Relaxed structures: Fe

One point defect at a time was put into pure Fe: Fe vacancy (12-fold site); Fe vacancy (14-fold site). The perfect cell has 32 atoms. Its lattice was held, and the atoms relaxed.

Fe (Pm-3n), spin-polarized, relaxed in r2SCAN+rVV10:
{"group": "Pm-3n", "cell": {"a": 4.562}, "sites": [["Fe", "2a", 0, 0, 0], ["Fe", "6d", 0, 0.25, 0.5]]}

A neutral Fe vacancy (12-fold site) in Fe (Pm-3n), 32-atom cell, spin-polarized, relaxed in r2SCAN:
{"group": "Im-3", "cell": {"a": 9.156}, "sites": [["Fe", "6b", 0, 0, 0.5], ["Fe", "8c", 0.25, 0.25, 0.25], ["Fe", "24g", 0, 0.1241, 0.2507], ["Fe", "24g", 0, 0.374, 0.2512]]}

A neutral Fe vacancy (12-fold site) in Fe (Pm-3n), 32-atom cell, spin-polarized, relaxed in PBEsol:
{"group": "Im-3", "cell": {"a": 8.876}, "sites": [["Fe", "6b", 0, 0, 0.5], ["Fe", "8c", 0.25, 0.25, 0.25], ["Fe", "24g", 0, 0.1247, 0.2474], ["Fe", "24g", 0, 0.3754, 0.2505]]}

A neutral Fe vacancy (12-fold site) in Fe (Pm-3n), 32-atom cell, spin-polarized, relaxed in r2SCAN+rVV10:
{"group": "Im-3", "cell": {"a": 9.123}, "sites": [["Fe", "6b", 0, 0, 0.5], ["Fe", "8c", 0.25, 0.25, 0.25], ["Fe", "24g", 0, 0.1241, 0.2502], ["Fe", "24g", 0, 0.374, 0.2511]]}

A neutral Fe vacancy (14-fold site) in Fe (Pm-3n), 32-atom cell, spin-polarized, relaxed in r2SCAN:
{"group": "I-4m2", "cell": {"a": 9.156, "c": 9.156}, "sites": [["Fe", "2a", 0, 0, 0], ["Fe", "2b", 0, 0, 0.5], ["Fe", "2c", 0, 0.5, 0.25], ["Fe", "4e", 0, 0, 0.2484], ["Fe", "4f", 0, 0.5, 0.5198], ["Fe", "8i", 0, 0.2556, 0.3713], ["Fe", "8i", 0, 0.2567, 0.8637], ["Fe", "16j", 0.1243, 0.2474, 0.1191], ["Fe", "16j", 0.1253, 0.2411, 0.6194]]}

A neutral Fe vacancy (14-fold site) in Fe (Pm-3n), 32-atom cell, spin-polarized, relaxed in PBEsol:
{"group": "I-4m2", "cell": {"a": 8.876, "c": 8.876}, "sites": [["Fe", "2a", 0, 0, 0], ["Fe", "2b", 0, 0, 0.5], ["Fe", "2c", 0, 0.5, 0.25], ["Fe", "4e", 0, 0, 0.2487], ["Fe", "4f", 0, 0.5, 0.5221], ["Fe", "8i", 0, 0.2517, 0.3749], ["Fe", "8i", 0, 0.2533, 0.8682], ["Fe", "16j", 0.1247, 0.2511, 0.1231], ["Fe", "16j", 0.1256, 0.2472, 0.6235]]}

A neutral Fe vacancy (14-fold site) in Fe (Pm-3n), 32-atom cell, spin-polarized, relaxed in r2SCAN+rVV10:
{"group": "I-4m2", "cell": {"a": 9.123, "c": 9.123}, "sites": [["Fe", "2a", 0, 0, 0], ["Fe", "2b", 0, 0, 0.5], ["Fe", "2c", 0, 0.5, 0.25], ["Fe", "4e", 0, 0, 0.2483], ["Fe", "4f", 0, 0.5, 0.5202], ["Fe", "8i", 0, 0.2554, 0.3713], ["Fe", "8i", 0, 0.2569, 0.8636], ["Fe", "16j", 0.1242, 0.2475, 0.1192], ["Fe", "16j", 0.1254, 0.2416, 0.6196]]}
